Relaxed structures: PbSiAs2

In PbSiAs2, every As atom was replaced by P, Sb or Bi. Each began in the structure of PbSiAs2, and the atoms and the lattice relaxed within its symmetry.

PbSiAs2 (P3m1), unstable to distortion according to a learned potential, relaxed in PBEsol (GPAW):
{"group": "P3m1", "cell": {"a": 4.369, "c": 6.455}, "sites": [["As", "1a", 0, 0, 0.3285], ["As", "1b", "1/3", "2/3", 0.962], ["Pb", "1b", "1/3", "2/3", 0.5125], ["Si", "1a", 0, 0, 0.957]]}

PbSiSb2 (P3m1), unstable to distortion according to a learned potential, relaxed in PBEsol (GPAW):
{"group": "P3m1", "cell": {"a": 4.671, "c": 6.722}, "sites": [["Pb", "1b", "1/3", "2/3", 0.5212], ["Sb", "1a", 0, 0, 0.3282], ["Sb", "1b", "1/3", "2/3", 0.9813], ["Si", "1a", 0, 0, 0.9293]]}

PbSiBi2 (P3m1), unstable to distortion according to a learned potential, relaxed in PBEsol (GPAW):
{"group": "P3m1", "cell": {"a": 4.724, "c": 6.844}, "sites": [["Bi", "1a", 0, 0, 0.3259], ["Bi", "1b", "1/3", "2/3", 0.0088], ["Pb", "1b", "1/3", "2/3", 0.5391], ["Si", "1a", 0, 0, 0.8862]]}
